Computed properties of Ra3SrCa2Se3Te3 (Cm)

This crystal was modelled from BaSrSeTe (R3m) by replacing Ba by Ra, then replacing 66.7% of the Sr by Ca in an ordered pattern.

r2SCAN: meta-GGA DFT (our DFT code), gave the structure
HSE06: hybrid DFT (VASP), at the r2SCAN geometry
PBEsol: plane-wave DFT (our DFT code), relaxed for itself

Computing times, on virtual CPUs of a shared AMD EPYC server
Method | k-points | One run
r2SCAN (our DFT code) | 4×4×3 | 2 min on 2 CPUs
PBEsol (our DFT code) | 4×4×3 | 2.9 min on 1 CPU
HSE06 (VASP) | 2×2×2 | not given
One run is the wall time to compute the 12-atom cell from scratch, at fixed geometry with those k-points, plus any analysis of its bands, orbitals and charges, which differs between methods.

Spin-orbit coupling is left out of the properties listed below, though the crystal holds Ra and Te.

data_Ra3SrCa2Se3Te3
_symmetry_space_group_name_H-M 'Cm'
_symmetry_Int_Tables_number 8
_cell_length_a 8.135
_cell_length_b 14.088
_cell_length_c 8.212
_cell_angle_alpha 90
_cell_angle_beta 109.29
_cell_angle_gamma 90
loop_
_atom_site_label
_atom_site_fract_x
_atom_site_fract_y
_atom_site_fract_z
Se1 0.761 0 0.2627
Se2 0.2504 0.1701 0.261
Ca1 0.4907 0.333 0.472
Sr1 0.4904 0 0.4717
Te1 0.2388 0.3297 0.7053
Te2 0.2272 0 0.7042
Ra1 0.9995 0 0.001
Ra2 0.0008 0.3346 0.0009

Ra has 3 Se at 3.34 to 3.41 and 3 Te at 3.52 to 3.57 Å; Sr has 3 Se at 3.21 and 3 Te at 3.31 Å; Ca has 3 Se at 3.14 and 3 Te at 3.23 Å.

Property | r2SCAN | HSE06 | PBEsol
Band gap (eV) | 2.13 | 2.51 | 1.57
Formation energy (eV/atom) | −2.079 | n/a | −1.777
Volume per atom (Å³) | 37.01 | n/a | 35.41
Mean static permittivity | 12.2 | n/a | 13.3
Harmonic-mean hole mass (m_e) | 0.49 | n/a | n/a

In r2SCAN the gap is indirect; the valence edge is mainly Te p; the conduction edge is mainly Ra d and Ca d.

At 0 K, r2SCAN finds no imaginary vibration at the zone centre. Its r2SCAN energy of mixing from RaSrSeTe and RaCaSeTe in the R3m structure is +4 meV/atom.